Magnetic moments of CoCdIn4 (I4/mcm)

The starting structure is that of MgRuSn4 (I4/mcm), with Ru replaced by Co, Sn replaced by In, and Mg replaced by Cd.

VASP relaxed the atoms and the lattice in PBE, with PBE PAW potentials (Co, Cd, In_d), a 520 eV cutoff, Gaussian smearing of 0.1 eV and 5×5×5 k-points along the computed cell's own vectors. The spins are collinear and spin–orbit coupling is left out, so no moment has an orbital part. An atom's moment is the part within a sphere round it, so the atoms' moments needn't add up to the cell's. In a test, a search of spin orders like the one below ended with antiparallel spins for three in four known antiferromagnets, and with parallel ones for seven in eight ferromagnets.

Computing times, on virtual CPUs of a shared Intel Xeon server
Method | k-points | Work | Runs | Total CPU time
PBE (VASP) | 5×5×5 | 1 cell of 12 atoms, relaxed | 5 | 4.6 h
A total includes any relaxation, mostly from another method's geometry, and further runs for band edges, spin states, other properties or references, whose cells and meshes can differ.

The PBE formation energy is against the pure elements, each relaxed by the same method, and has no fitted corrections. In a test on known compounds, such values lay typically 0.05 eV per atom from measured enthalpies, and over 0.18 in one case of ten.

Property | Method and value
Net spin moment of the 12-atom cell | PBE gives 0.00 μB
Formation energy | PBE gives 0.071 eV/atom
Volume | PBE gives 21.99 Å³ per atom

In PBE the state given has no atom with a moment of 0.1 μB or more, and no gap or one of under 0.1 eV. Its spins started with sizes of 2.5 μB on Co. The crystal was first relaxed from a start with parallel spins, and two other patterns of signs were then tried at that geometry. The first state is the one given. The nearest other had antiparallel spins that cancel, and lay within 1 meV per atom of Co of it, above or below. So small a difference leaves the true order open. The relaxation kept the symmetry of the atoms and their starting spins. Any distortions of under 0.02 Å were then averaged out.

As the formation energy is positive, the crystal is unstable against its elements in this method.

The crystal is tetragonal, I4/mcm (No. 140), with a = 6.854 Å, c = 11.235 Å. These and the sites are of the conventional cell, and the computed one has 12 atoms.

Element | Site | Position | Spin moment in PBE (μB)
Co | 4a | 0, 0, 1/4 | 0.00
Cd | 4c | 0, 0, 0 | 0.00
In | 16l | 0.3411, 0.1589, 0.1428 | 0.00